Orthorhombic Gd2Mn2O5 from first principles

The starting structure is that of Nd2Cu2O5 (Pbam), with Nd replaced by Gd, and Cu replaced by Mn.

Method
VASP relaxed the atoms and the lattice in PBE+U, with PBE PAW potentials (O, Mn_pv, Gd), a 520 eV cutoff, Gaussian smearing of 0.05 eV, U = 3.9 eV on Mn d, U = 6 eV on Gd f and 4×2×7 k-points along the computed cell's own vectors. The spins are collinear and spin–orbit coupling is left out, so no moment has an orbital part. An atom's moment is the part within a sphere round it, so the atoms' moments needn't add up to the cell's. In a test, such moments on V to Ni lay typically 0.2 to 0.4 μB from measured ordered moments. In a test, a search of spin orders like the one below ended with antiparallel spins for three in four known antiferromagnets, and with parallel ones for seven in eight ferromagnets.

Computing times, on virtual CPUs of a shared server
Method | k-points | Work | Runs | Total CPU time
PBE+U (VASP) | 4×2×7 | 1 cell of 18 atoms, relaxed | 6 | 8.7 h
A total includes any relaxation, mostly from another method's geometry, and further runs for band edges, spin states, other properties or references, whose cells and meshes can differ.

The atoms moved far, or the cell changed much in shape, as it relaxed. So its bonds may not be those of the starting structure. The PBE+U formation energy is against the pure elements, each relaxed by the same method but with no U on Mn. It includes the fitted corrections of Wang et al. (2021) that the Materials Project uses: −0.687 eV for each O and −1.668 eV for each Mn. In a test on known compounds, such values lay typically 0.05 eV per atom from measured enthalpies, and over 0.18 in one case of ten. It doesn't show whether the crystal is stable against other compounds.

Structure
The crystal is orthorhombic (Pbam). Its 18-atom cell in JSON:
{"lattice_angstrom": [[6.3217, 0.0, 0.0], [0.0, 11.5553, 0.0], [0.0, 0.0, 3.543]], "species": ["O", "O", "O", "O", "O", "O", "O", "O", "O", "O", "Mn", "Mn", "Mn", "Mn", "Gd", "Gd", "Gd", "Gd"], "fractional": [[0.5, 0.5, 0.0], [0.0, 0.0, 0.0], [0.8677, 0.6045, 0.0], [0.1323, 0.3955, 0.0], [0.3677, 0.8955, 0.0], [0.6323, 0.1045, 0.0], [0.286, 0.678, 0.5], [0.714, 0.322, 0.5], [0.214, 0.178, 0.5], [0.786, 0.822, 0.5], [0.1929, 0.5884, 0.0], [0.8071, 0.4116, 0.0], [0.6929, 0.9116, 0.0], [0.3071, 0.0884, 0.0], [0.1528, 0.8606, 0.5], [0.8472, 0.1394, 0.5], [0.6528, 0.6394, 0.5], [0.3472, 0.3606, 0.5]]}

Spin moments in μB, in the same order of atoms:
PBE+U: 0.00 0.00 0.02 −0.02 0.02 −0.02 0.07 −0.07 −0.07 0.07 4.54 −4.54 4.54 −4.54 −6.84 6.84 −6.84 6.84

Results
Property | Method and value
Net spin moment of the 18-atom cell | PBE+U gives 0.00 μB
Formation energy | PBE+U gives −2.876 eV/atom
Volume | PBE+U gives 14.38 Å³ per atom

In PBE+U the state given has antiparallel spins that cancel, and a gap at the computed k-points. Its spins started with sizes of 5 μB on Mn and 7 μB on Gd. The crystal was first relaxed from a start with parallel spins, and two other patterns of signs were then tried at that geometry. The lower lay 3 meV per atom of Gd or Mn below the first state, so it was relaxed in its turn and is the one given. The first had parallel spins, with a net moment of 48.00 μB for this cell. So small a difference leaves the true order open. The relaxation kept the symmetry of the atoms and their starting spins. Any distortions of under 0.02 Å were then averaged out.